Tetragonal Pt5Cu4 from first principles

The starting structure is a calculated one from the Alexandria database (agm003292654).

Structure relaxed by r2SCAN in our DFT code. Also run on that structure: the hybrid HSE06 (our DFT code). Relaxed separately: PBEsol (our DFT code) and the machine-learned potential MACE-MPA-0.

Computing times, on virtual CPUs of a shared AMD EPYC server
Method | k-points | One run
r2SCAN (our DFT code) | 9×9×9 | 64 s on 1 CPU
r2SCAN (VASP) | 9×9×9 | not given
PBEsol (our DFT code) | 9×9×9 | 56 s on 1 CPU
r2SCAN+SOC (our DFT code) | 9×9×9 | 1.9 min on 2 CPUs
r2SCAN-L (VASP) | 9×9×9 | not given
MS-B86bl (VASP) | 9×9×9 | not given
HSE06 (our DFT code) | 9×9×9 | 47 s on 16 CPUs
MACE-MPA-0 | n/a | under 1 s on 1 CPU
One run is the wall time to compute the 9-atom cell from scratch, at fixed geometry with those k-points, plus any analysis of its bands, orbitals and charges, which differs between methods.

HSE06 tends to make a metal's bands too wide and its moments too large, so a GGA is often nearer to measurement. The density of states is a broadened average over interpolated bands, and can be 20% or more from the value at the Fermi level itself.

The crystal is tetragonal (I4/mmm). Its primitive cell in POSCAR format:
Pt5Cu4
1.0
-4.0567 4.0567 1.8841
4.0567 -4.0567 1.8841
4.0567 4.0567 -1.8841
Cu Pt
4 5
Direct
0.3331 0.3331 0.6661
0.6669 0.6669 0.3339
0.3331 0.6669 0
0.6669 0.3331 0
0 0 0
0 0.3282 0.3282
0 0.6718 0.6718
0.3282 0 0.3282
0.6718 0 0.6718

At 0 K, PBEsol finds no imaginary vibration at the zone centre.

Property | r2SCAN | HSE06 | PBEsol | MACE-MPA-0
Formation energy (eV/atom) | −0.120 | n/a | −0.086 | −0.109
Volume per atom (Å³) | 13.78 | n/a | 13.56 | 14.14
Bulk modulus (GPa) | n/a | n/a | 232 | 193
Density of states at E_F (states/eV per atom) | 0.84 | 0.47 | 0.94 | n/a
Shear modulus (GPa) | n/a | n/a | 66 | 61
Debye temperature from elasticity (K) | n/a | n/a | 280 | 270
Highest phonon at Γ (cm⁻¹) | n/a | n/a | 202 | 183

It has no band gap in r2SCAN, and the states at the Fermi level are mainly Pt d and Cu d. It has none in HSE06 either.